Computed properties of WRuO4 (Pmmm)

This crystal was built from WIrO4 (Pmmm; itself made from IrO2 by substitution) by replacing Ir by Ru.

Method
VASP relaxed the cell in PBE, with PBE PAW potentials (O, Ru_pv, W_sv), a 520 eV cutoff, Gaussian smearing of 0.1 eV. A copy was also relaxed with the machine-learned potential CHGNet 0.3.0.

Computing times, on virtual CPUs of a shared server
Method | k-points | One run
PBE (VASP) | 11×5×5 | 2.7 min on 2 CPUs
r2SCAN (VASP) | 11×5×5 | 4.1 min on 4 CPUs
CHGNet 0.3.0 | n/a | under 1 s on 1 CPU
One run is the wall time to compute the 12-atom cell from scratch, at fixed geometry with those k-points, plus any analysis of its bands, orbitals and charges, which differs between methods.

The density of states is a broadened average over interpolated bands, and can be 20% or more from the value at the Fermi level itself. A review of the runs doubts the density of states, as the average over energy may be far from the value at the Fermi level itself, and can even change the other way.

Properties
Property | PBE | CHGNet 0.3.0
Formation energy (eV/atom) | −1.480 | n/a
Volume per atom (Å³) | 11.09 | 11.56
Bulk modulus (GPa) | n/a | 214
Density of states within 0.4 eV of E_F (states/eV per atom) | 0.50 | n/a

It has no band gap in PBE, and the states at the Fermi level are mainly Ru d and W d.

Stability
At 0 K, CHGNet 0.3.0 finds no imaginary vibration in a supercell of 24 atoms.

Structure
The crystal is orthorhombic (Pmmm). Its primitive cell in fractional coordinates:
a, b, c = 2.814, 6.877, 6.876 Å; α, β, γ = 90°, 90°, 90°
O 0 0 0.2805
O 0.5 0.29 0.5
O 0 0 0.7195
O 0.5 0.71 0.5
O 0 0.5 0.7931
O 0.5 0.7836 0
O 0 0.5 0.2069
O 0.5 0.2164 0
W 0 0 0
W 0.5 0.5 0
Ru 0.5 0 0.5
Ru 0 0.5 0.5